Crystal record: CaBiSbRuO6 (R3)

CaBiSbRuO6 was modelled from CaBi2RuO6 (R3) by replacing 50% of the Bi by Sb in an ordered pattern.

PBEsol: plane-wave DFT (our DFT code), gave the structure
SevenNet-l3i5: machine-learned potential, relaxed for itself
MS0: meta-GGA DFT (VASP), at the PBEsol geometry

Computing times, on virtual CPUs of a shared AMD EPYC server
Method | k-points | One run
PBEsol (our DFT code) | 7×7×7 | 2 min on 1 CPU
MS0 (VASP) | 7×7×7 | not given
r2SCAN (our DFT code) | 7×7×7 | 2.2 min on 1 CPU
HISS (our DFT code) | 7×7×7 | 1.9 min on 12 CPUs
HSE06 (our DFT code) | 7×7×7 | 2.5 min on 12 CPUs
HSE06 (VASP) | 4×4×4 | not given
SevenNet-l3i5 | n/a | under 1 s on 1 CPU
PBEsol+DMFT (w2dynamics) | 8×8×8 | not given
One run is the wall time to compute the 10-atom cell from scratch, at fixed geometry with those k-points, plus any analysis of its bands, orbitals and charges, which differs between methods. DMFT's k-points and times are for primitive cells, which can have fewer atoms, and one run covers its bands and all the iterations of its loop.

A machine-learned potential finds that this structure, once disturbed, distorts and gains at least 8 meV per atom. PBEsol often misses the gap of magnetic compounds like this one. MS0 is the first meta-GGA “made simple”. The density of states is a broadened average over interpolated bands, and can be 20% or more from the value at the Fermi level itself. Bulk CaBiSbRuO6 was computed with parallel spins. At its relaxed geometry under PBEsol, the lower of two antiparallel starts ends about 30 meV per magnetic atom lower, so the moment, gap and stability given are not the ground state's.

The crystal is trigonal (R3). Its primitive cell in extended XYZ format, in Å:
10
Lattice="2.857 1.6495 4.8573 -2.857 1.6495 4.8573 0 -3.299 4.8573" pbc="T T T"
O 0.545 1.724 8.046
O 1.221 -1.334 8.046
O -1.765 -0.39 8.046
O 1.51 0.177 5.836
O -0.602 -1.396 5.836
O -0.908 1.219 5.836
Ca 0 0 0.047
Ru 0 0 7.063
Sb 0 0 11.511
Bi 0 0 4.014

Property | Method and value
Formation energy (eV/atom) | PBEsol gives −1.494, SevenNet-l3i5 gives −1.452
Spin moment per atom (μB) | PBEsol gives 0.20, MS0 gives 0.20
Volume per atom (Å³) | PBEsol gives 13.73, SevenNet-l3i5 gives 14.25
Density of states within 0.4 eV of E_F (states/eV per atom) | PBEsol gives 0.40, MS0 gives 0.32

It has no band gap in PBEsol, and the states at the Fermi level are mainly Ru d and O p. Dynamical mean-field theory (PBEsol+DMFT in w2dynamics; U = 4.8 eV and J = 0.62 eV on Ru d; a static U of 8 eV on O p and 2 eV on Sb p) describes the paramagnet at 600 K. Such results depend on U and J, and a gap is typically 0.6 eV off. The paramagnet is an insulator, whose states are 61% Ru d just below the gap and 78% just above. It has a gap of about 0.4 eV and unscreened d moments of up to 1.7 μB.

At 0 K, PBEsol finds it unstable against strain.